Relaxed structures: Nb4TaVC2N4

A uniaxial stress strained Nb4TaVC2N4 along [100]. Positive strain is tensile. Indices refer to the conventional cell of the ordered crystal (Cm). The atoms and the rest of the lattice relaxed, so that the only stress is the imposed one.

Nb4TaVC2N4 (Cm), -1% uniaxial strain along [100], relaxed in r2SCAN (VASP):
{"group": "Cm", "cell": {"a": 5.85, "b": 5.675, "c": 7.834, "beta": 100.78}, "sites": [["C", "4b", 0.4713, 0.25, 0.8851], ["N", "4b", 0.1394, 0.2521, 0.5576], ["N", "4b", 0.3062, 0.2493, 0.2249], ["Nb", "2a", 0.0266, 0, 0.1081], ["Nb", "2a", 0.0273, 0.5, 0.1082], ["Nb", "2a", 0.3593, 0.5, 0.4462], ["Nb", "2a", 0.3637, 0, 0.446], ["Ta", "2a", 0.1946, 0, 0.7786], ["V", "2a", 0.1945, 0.5, 0.7776]]}

Nb4TaVC2N4 (Cm), -1% uniaxial strain along [100], relaxed in PBEsol (VASP):
{"group": "Cm", "cell": {"a": 5.808, "b": 5.644, "c": 7.775, "beta": 100.79}, "sites": [["C", "4b", 0.4713, 0.25, 0.8852], ["N", "4b", 0.1395, 0.2529, 0.5579], ["N", "4b", 0.3062, 0.2492, 0.2247], ["Nb", "2a", 0.0266, 0, 0.1084], ["Nb", "2a", 0.0274, 0.5, 0.1084], ["Nb", "2a", 0.3596, 0.5, 0.4462], ["Nb", "2a", 0.3635, 0, 0.4462], ["Ta", "2a", 0.1945, 0, 0.7783], ["V", "2a", 0.1943, 0.5, 0.7768]]}

Nb4TaVC2N4 (Cm), +1% uniaxial strain along [100], relaxed in r2SCAN (VASP):
{"group": "Cm", "cell": {"a": 5.968, "b": 5.664, "c": 7.785, "beta": 101.06}, "sites": [["C", "4b", 0.4711, 0.25, 0.8846], ["N", "4b", 0.1392, 0.2523, 0.5567], ["N", "4b", 0.3061, 0.2493, 0.2246], ["Nb", "2a", 0.0269, 0, 0.1088], ["Nb", "2a", 0.0274, 0.5, 0.1087], ["Nb", "2a", 0.3592, 0.5, 0.4468], ["Nb", "2a", 0.3642, 0, 0.4467], ["Ta", "2a", 0.1948, 0, 0.7793], ["V", "2a", 0.1946, 0.5, 0.7779]]}

Nb4TaVC2N4 (Cm), +1% uniaxial strain along [100], relaxed in PBEsol (VASP):
{"group": "Cm", "cell": {"a": 5.926, "b": 5.632, "c": 7.726, "beta": 101.07}, "sites": [["C", "4b", 0.4712, 0.25, 0.8846], ["N", "4b", 0.1393, 0.253, 0.557], ["N", "4b", 0.3061, 0.2493, 0.2243], ["Nb", "2a", 0.0268, 0, 0.1091], ["Nb", "2a", 0.0276, 0.5, 0.109], ["Nb", "2a", 0.3595, 0.5, 0.447], ["Nb", "2a", 0.364, 0, 0.447], ["Ta", "2a", 0.1947, 0, 0.7791], ["V", "2a", 0.1944, 0.5, 0.777]]}

Nb4TaVC2N4 (Cm), +2% uniaxial strain along [100], relaxed in r2SCAN (VASP):
{"group": "Cm", "cell": {"a": 6.027, "b": 5.658, "c": 7.76, "beta": 101.2}, "sites": [["C", "4b", 0.4711, 0.25, 0.8844], ["N", "4b", 0.1391, 0.2523, 0.5561], ["N", "4b", 0.3061, 0.2493, 0.2244], ["Nb", "2a", 0.027, 0, 0.1092], ["Nb", "2a", 0.0275, 0.5, 0.109], ["Nb", "2a", 0.3591, 0.5, 0.4472], ["Nb", "2a", 0.3645, 0, 0.4471], ["Ta", "2a", 0.1949, 0, 0.7796], ["V", "2a", 0.1946, 0.5, 0.7781]]}

Nb4TaVC2N4 (Cm), +2% uniaxial strain along [100], relaxed in PBEsol (VASP):
{"group": "Cm", "cell": {"a": 5.984, "b": 5.626, "c": 7.701, "beta": 101.21}, "sites": [["C", "4b", 0.4711, 0.25, 0.8843], ["N", "4b", 0.1391, 0.2531, 0.5565], ["N", "4b", 0.306, 0.2493, 0.2242], ["Nb", "2a", 0.0269, 0, 0.1095], ["Nb", "2a", 0.0278, 0.5, 0.1093], ["Nb", "2a", 0.3594, 0.5, 0.4474], ["Nb", "2a", 0.3643, 0, 0.4474], ["Ta", "2a", 0.1948, 0, 0.7794], ["V", "2a", 0.1945, 0.5, 0.7771]]}

Nb4TaVC2N4 (Cm), +2% uniaxial strain along [100], other dimensions held, relaxed in r2SCAN (VASP):
{"group": "Cm", "cell": {"a": 6.027, "b": 5.669, "c": 7.816, "beta": 101.13}, "sites": [["C", "4b", 0.4712, 0.25, 0.8847], ["N", "4b", 0.1391, 0.2521, 0.5563], ["N", "4b", 0.3061, 0.2494, 0.2246], ["Nb", "2a", 0.027, 0, 0.109], ["Nb", "2a", 0.0274, 0.5, 0.1089], ["Nb", "2a", 0.3591, 0.5, 0.4468], ["Nb", "2a", 0.3644, 0, 0.4467], ["Ta", "2a", 0.1949, 0, 0.7795], ["V", "2a", 0.1946, 0.5, 0.778]]}

Nb4TaVC2N4 (Cm), +2% uniaxial strain along [100], other dimensions held, relaxed in PBEsol (VASP):
{"group": "Cm", "cell": {"a": 5.984, "b": 5.638, "c": 7.757, "beta": 101.14}, "sites": [["C", "4b", 0.4712, 0.25, 0.8846], ["N", "4b", 0.1392, 0.2528, 0.5567], ["N", "4b", 0.3061, 0.2493, 0.2243], ["Nb", "2a", 0.0269, 0, 0.1093], ["Nb", "2a", 0.0276, 0.5, 0.1092], ["Nb", "2a", 0.3594, 0.5, 0.447], ["Nb", "2a", 0.3641, 0, 0.447], ["Ta", "2a", 0.1947, 0, 0.7793], ["V", "2a", 0.1944, 0.5, 0.7771]]}
